Relaxed structures: Sc2InGaN4

One point defect at a time was put into Sc2InGaN4: N vacancy (next to 6 Sc); Ga vacancy; In-on-Ga antisite. The perfect cell has 32 atoms. Its lattice was held, and the atoms relaxed.

Sc2InGaN4 (R3m), relaxed in r2SCAN+D3(BJ)-ATM:
{"group": "R3m", "cell": {"a": 3.166, "c": 30.703}, "sites": [["Ga", "3a", 0, 0, 0.7484], ["In", "3a", 0, 0, 0.4986], ["N", "3a", 0, 0, 0.1196], ["N", "3a", 0, 0, 0.3769], ["N", "3a", 0, 0, 0.6266], ["N", "3a", 0, 0, 0.8766], ["Sc", "3a", 0, 0, 0.0024], ["Sc", "3a", 0, 0, 0.251]]}

A neutral N vacancy (next to 6 Sc) in Sc2InGaN4 (R3m), 32-atom cell, relaxed in r2SCAN:
{"group": "R3m", "cell": {"a": 6.348, "c": 30.787}, "sites": [["Ga", "3a", 0, 0, 0.252], ["Ga", "9b", 0.1682, 0.3364, 0.5847], ["In", "3a", 0, 0, 0.5014], ["In", "9b", 0.0013, 0.5007, 0.5016], ["N", "3a", 0, 0, 0.1232], ["N", "3a", 0, 0, 0.6233], ["N", "3a", 0, 0, 0.8808], ["N", "9b", 0.0015, 0.5007, 0.1235], ["N", "9b", 0.1667, 0.3334, 0.7067], ["N", "9b", 0.1667, 0.3335, 0.2137], ["N", "9b", 0.1678, 0.3355, 0.9564], ["Sc", "3a", 0, 0, 0.7479], ["Sc", "3a", 0, 0, 0.9989], ["Sc", "9b", 0.0085, 0.5043, 0.7502], ["Sc", "9b", 0.1712, 0.3425, 0.3297]]}

A neutral N vacancy (next to 6 Sc) in Sc2InGaN4 (R3m), 32-atom cell, relaxed in PBEsol:
{"group": "R3m", "cell": {"a": 6.326, "c": 30.64}, "sites": [["Ga", "3a", 0, 0, 0.7478], ["Ga", "9b", 0.0031, 0.5016, 0.7484], ["In", "3a", 0, 0, 0.4988], ["In", "9b", 0.1674, 0.3347, 0.832], ["N", "3a", 0, 0, 0.1191], ["N", "3a", 0, 0, 0.3763], ["N", "3a", 0, 0, 0.8774], ["N", "9b", 0.0001, 0.5, 0.1195], ["N", "9b", 0.0022, 0.5011, 0.3765], ["N", "9b", 0.1667, 0.3333, 0.96], ["N", "9b", 0.1675, 0.335, 0.2104], ["Sc", "3a", 0, 0, 0.001], ["Sc", "3a", 0, 0, 0.2523], ["Sc", "9b", 0.0092, 0.5046, 0.0035], ["Sc", "9b", 0.171, 0.3421, 0.5833]]}

A neutral N vacancy (next to 6 Sc) in Sc2InGaN4 (R3m), 32-atom cell, relaxed in r2SCAN+D3(BJ)-ATM:
{"group": "R3m", "cell": {"a": 6.331, "c": 30.703}, "sites": [["Ga", "3a", 0, 0, 0.252], ["Ga", "9b", 0.1681, 0.3363, 0.5847], ["In", "3a", 0, 0, 0.5014], ["In", "9b", 0.0013, 0.5006, 0.5016], ["N", "3a", 0, 0, 0.1232], ["N", "3a", 0, 0, 0.6232], ["N", "3a", 0, 0, 0.8808], ["N", "9b", 0.0015, 0.5008, 0.1235], ["N", "9b", 0.1667, 0.3334, 0.7067], ["N", "9b", 0.1667, 0.3334, 0.2137], ["N", "9b", 0.1677, 0.3355, 0.9564], ["Sc", "3a", 0, 0, 0.7479], ["Sc", "3a", 0, 0, 0.9988], ["Sc", "9b", 0.0083, 0.5041, 0.7501], ["Sc", "9b", 0.1711, 0.3422, 0.3298]]}

A neutral Ga vacancy in Sc2InGaN4 (R3m), 32-atom cell, spin-polarized, relaxed in r2SCAN:
{"group": "R3m", "cell": {"a": 6.348, "c": 30.787}, "sites": [["Ga", "9b", 0.1691, 0.3381, 0.5866], ["In", "3a", 0, 0, 0.4976], ["In", "9b", 0.168, 0.336, 0.8367], ["N", "3a", 0, 0, 0.1249], ["N", "3a", 0, 0, 0.3731], ["N", "3a", 0, 0, 0.6241], ["N", "3a", 0, 0, 0.8797], ["N", "9b", 0.0169, 0.5085, 0.6245], ["N", "9b", 0.1667, 0.3334, 0.7075], ["N", "9b", 0.1677, 0.3353, 0.4565], ["N", "9b", 0.1811, 0.3622, 0.2123], ["Sc", "3a", 0, 0, 0.7479], ["Sc", "3a", 0, 0, 0.9992], ["Sc", "9b", 0.007, 0.5035, 0.9947], ["Sc", "9b", 0.1667, 0.3335, 0.0817]]}

A neutral Ga vacancy in Sc2InGaN4 (R3m), 32-atom cell, spin-polarized, relaxed in PBEsol (doubtful):
{"group": "R3m", "cell": {"a": 6.326, "c": 30.64}, "sites": [["Ga", "9b", 0.0032, 0.5016, 0.7468], ["In", "3a", 0, 0, 0.5018], ["In", "9b", 0.0042, 0.5021, 0.4964], ["N", "3a", 0, 0, 0.1197], ["N", "3a", 0, 0, 0.3757], ["N", "3a", 0, 0, 0.6269], ["N", "3a", 0, 0, 0.876], ["N", "9b", 0.0001, 0.5, 0.6261], ["N", "9b", 0.0032, 0.5016, 0.8775], ["N", "9b", 0.028, 0.514, 0.1213], ["N", "9b", 0.1747, 0.3493, 0.7084], ["Sc", "3a", 0, 0, 0.0007], ["Sc", "3a", 0, 0, 0.2522], ["Sc", "9b", 0.0004, 0.5002, 0.2515], ["Sc", "9b", 0.1701, 0.3403, 0.3384]]}

A neutral Ga vacancy in Sc2InGaN4 (R3m), 32-atom cell, spin-polarized, relaxed in r2SCAN+D3(BJ)-ATM:
{"group": "R3m", "cell": {"a": 6.331, "c": 30.703}, "sites": [["Ga", "9b", 0.169, 0.338, 0.5866], ["In", "3a", 0, 0, 0.4977], ["In", "9b", 0.1681, 0.3361, 0.8367], ["N", "3a", 0, 0, 0.1249], ["N", "3a", 0, 0, 0.3732], ["N", "3a", 0, 0, 0.624], ["N", "3a", 0, 0, 0.8798], ["N", "9b", 0.0166, 0.5083, 0.6244], ["N", "9b", 0.1667, 0.3334, 0.7074], ["N", "9b", 0.1677, 0.3354, 0.4565], ["N", "9b", 0.1809, 0.3618, 0.2124], ["Sc", "3a", 0, 0, 0.7479], ["Sc", "3a", 0, 0, 0.9991], ["Sc", "9b", 0.0069, 0.5035, 0.9947], ["Sc", "9b", 0.1667, 0.3334, 0.0818]]}

A neutral In-on-Ga antisite in Sc2InGaN4 (R3m), 32-atom cell, relaxed in r2SCAN:
{"group": "R3m", "cell": {"a": 6.348, "c": 30.787}, "sites": [["Ga", "9b", 0.1668, 0.3337, 0.5851], ["In", "3a", 0, 0, 0.2512], ["In", "3a", 0, 0, 0.5007], ["In", "9b", 0.0018, 0.5009, 0.5007], ["N", "3a", 0, 0, 0.1234], ["N", "3a", 0, 0, 0.3735], ["N", "3a", 0, 0, 0.6234], ["N", "3a", 0, 0, 0.8803], ["N", "9b", 0.0015, 0.5008, 0.3739], ["N", "9b", 0.01, 0.505, 0.6246], ["N", "9b", 0.167, 0.334, 0.4563], ["N", "9b", 0.1723, 0.3446, 0.212], ["Sc", "3a", 0, 0, 0.749], ["Sc", "3a", 0, 0, 0.9984], ["Sc", "9b", 0.1667, 0.3334, 0.0825], ["Sc", "9b", 0.1675, 0.335, 0.3317]]}

A neutral In-on-Ga antisite in Sc2InGaN4 (R3m), 32-atom cell, relaxed in PBEsol:
{"group": "R3m", "cell": {"a": 6.326, "c": 30.64}, "sites": [["Ga", "9b", 0.0004, 0.5002, 0.748], ["In", "3a", 0, 0, 0.4997], ["In", "3a", 0, 0, 0.7486], ["In", "9b", 0.1676, 0.3351, 0.8328], ["N", "3a", 0, 0, 0.1195], ["N", "3a", 0, 0, 0.3763], ["N", "3a", 0, 0, 0.6266], ["N", "3a", 0, 0, 0.8771], ["N", "9b", 0.0007, 0.5004, 0.8775], ["N", "9b", 0.0116, 0.5058, 0.1213], ["N", "9b", 0.1674, 0.3348, 0.9594], ["N", "9b", 0.1717, 0.3435, 0.7083], ["Sc", "3a", 0, 0, 0.0013], ["Sc", "3a", 0, 0, 0.2512], ["Sc", "9b", 0, 0.5, 0.251], ["Sc", "9b", 0.0015, 0.5007, 0.0015]]}

A neutral In-on-Ga antisite in Sc2InGaN4 (R3m), 32-atom cell, relaxed in r2SCAN+D3(BJ)-ATM:
{"group": "R3m", "cell": {"a": 6.331, "c": 30.703}, "sites": [["Ga", "9b", 0.1668, 0.3337, 0.5851], ["In", "3a", 0, 0, 0.2512], ["In", "3a", 0, 0, 0.5006], ["In", "9b", 0.0018, 0.5009, 0.5008], ["N", "3a", 0, 0, 0.1234], ["N", "3a", 0, 0, 0.3734], ["N", "3a", 0, 0, 0.6233], ["N", "3a", 0, 0, 0.8803], ["N", "9b", 0.0015, 0.5008, 0.3739], ["N", "9b", 0.0101, 0.5051, 0.6246], ["N", "9b", 0.167, 0.3341, 0.4563], ["N", "9b", 0.1723, 0.3447, 0.212], ["Sc", "3a", 0, 0, 0.749], ["Sc", "3a", 0, 0, 0.9984], ["Sc", "9b", 0.1667, 0.3334, 0.0825], ["Sc", "9b", 0.1675, 0.335, 0.3317]]}
